Crystal record: TiMn (P4/nmm)

TiMn was modelled from Cr (Im-3m) by making a 2 + 2 superlattice of Cr and Mn (001) planes, then replacing Cr by Ti.

The geometry is from PBEsol (VASP, 500 eV cutoff) under symmetry constraints. Single-point runs followed with r2SCAN (Quantum ESPRESSO). Values from BEEF-vdW (VASP) follow a separate relaxation.

Computing times, on virtual CPUs of a shared Intel Xeon server
Method | k-points | One run
PBEsol (VASP) | 14×14×7 | not given
BEEF-vdW (VASP) | 14×14×7 | not given
r2SCAN (Quantum ESPRESSO) | 14×14×7 | 6 min on 6 CPUs
RPA@PBEsol (VASP) | n/a | not given
PBEsol+DMFT (w2dynamics) | 22×22×8 | not given
One run is the wall time to compute the 4-atom cell from scratch, at fixed geometry with those k-points, plus any analysis of its bands, orbitals and charges, which differs between methods. The RPA's time for a cell covers about twenty starts of its program, on the primitive cell and several k-meshes, which count as one run. DMFT's k-points and times are for primitive cells, which can have fewer atoms, and one run covers its bands and all the iterations of its loop.

The cell's proportions changed by 29% as it relaxed. The properties listed below are for a state with no moment on Mn. The formation energy's elemental references include antiferromagnetic fcc Mn. The Fermi velocity is from interpolated bands, which at times puts it 10 to 20% too low. BEEF-vdW is a GGA with nonlocal correlation for dispersion forces, fitted with surface chemistry in mind. The density of states is a broadened average over interpolated bands, and can be 20% or more from the value at the Fermi level itself.

The crystal is tetragonal (P4/nmm). Its primitive cell in POSCAR format:
TiMn
1.0
2.7371 0 0
0 2.7371 0
0 0 7.0801
Mn Ti
2 2
Direct
0 0 0.0371
0.5 0.5 0.2129
0 0 0.4673
0.5 0.5 0.7827

Property | PBEsol | r2SCAN | BEEF-vdW
Formation energy (eV/atom) | −0.087 | n/a | −0.055
Volume per atom (Å³) | 13.26 | n/a | 13.57
Bulk modulus (GPa) | n/a | n/a | 163
Density of states at E_F (states/eV per atom) | 1.31 | 1.12 | 1.36
Shear modulus (GPa) | n/a | n/a | 51
Debye temperature from elasticity (K) | n/a | n/a | 401
Highest phonon at Γ (cm⁻¹) | 315 | n/a | 296
Mean Fermi velocity (10⁵ m/s) | 2.3 | 2.4 | 2.4

It has no band gap in PBEsol, and the states at the Fermi level are mainly Mn d and Ti d. The machine-learned potential SevenNet-0 has no result, as it relaxes the parent to another structure. Dynamical mean-field theory (PBEsol+DMFT in w2dynamics; U = 6 eV and J = 0.76 eV on Mn d; U = 3.7 eV and J = 0.57 eV on Ti d) describes the paramagnet at 600 K. Such results depend on U and J. The paramagnet is a Fermi liquid. It has a mass enhancement of 1.3 and no large unscreened d moment.

At 0 K, PBEsol finds no imaginary vibration at the zone centre. The RPA's numerical error is about 5 meV per atom in a crystal with a clear gap and 15 in one without (40 in a magnetic metal), or at times three times that, so it doesn't resolve smaller differences. Its formation energies count from magnetic elements whose own energies can be 0.1 to 0.2 eV per atom off. In RPA@PBEsol (VASP), at the PBEsol geometry and so with some strain energy, this crystal's formation energy from the elements is −0.018 eV/atom.